V7Cu3B2C6 (P6/mmm)

The starting structure is that of Ta7Fe3B8 (P6/mmm), with Ta replaced by V, the B on one of its sites replaced by C, and Fe replaced by Cu.

Method
VASP relaxed the atoms and the lattice in PBE, with PBE PAW potentials (B, C, V_pv, Cu), a 520 eV cutoff, Gaussian smearing of 0.1 eV and 4×4×9 k-points along the computed cell's own vectors. The spins are collinear and spin–orbit coupling is left out, so no moment has an orbital part. An atom's moment is the part within a sphere round it, so the atoms' moments needn't add up to the cell's.

Computing times, on virtual CPUs of a shared server
Method | k-points | Work | Runs | Total CPU time
PBE (VASP) | 4×4×9 | 1 cell of 18 atoms, relaxed | 6 | 1.9 h
A total includes any relaxation, mostly from another method's geometry, and further runs for band edges, spin states, other properties or references, whose cells and meshes can differ.

A machine-learned potential finds that the relaxed structure, once disturbed, distorts and gains about 31 meV per atom or more. The PBE formation energy is against the pure elements, each relaxed by the same method, and has no fitted corrections. In a test on known compounds, such values lay typically 0.05 eV per atom from measured enthalpies, and over 0.18 in one case of ten.

Structure
The crystal is hexagonal, P6/mmm (No. 191), with a = 7.665 Å, c = 3.187 Å. These and the sites are of the conventional cell, and the computed one has 18 atoms.

Element | Site | Position | Spin moment in PBE (μB)
B | 2d | 1/3, 2/3, 1/2 | 0.00
C | 6k | 0, 0.2051, 1/2 | 0.00
V | 1a | 0, 0, 0 | 0.00
V | 6l | 0.2044, 0.4088, 0 | 0.00
Cu | 3g | 0, 1/2, 1/2 | 0.00

Results
Net spin moment of the 18-atom cell: PBE gives 0.00 μB
Formation energy: PBE gives 0.115 eV/atom
Volume: PBE gives 9.01 Å³ per atom

In PBE the state given has no atom with a moment of 0.1 μB or more, and no gap or one of under 0.1 eV. Its spins started with sizes of 2.5 μB on V. The crystal was first relaxed from a start with parallel spins, and two other patterns of signs were then tried at that geometry. Both ended with much the same moments as the first. An order that wasn't tried may lie lower. The relaxation kept the symmetry of the atoms and their starting spins. Any distortions of under 0.02 Å were then averaged out.

As the formation energy is positive, the crystal is unstable against its elements in this method.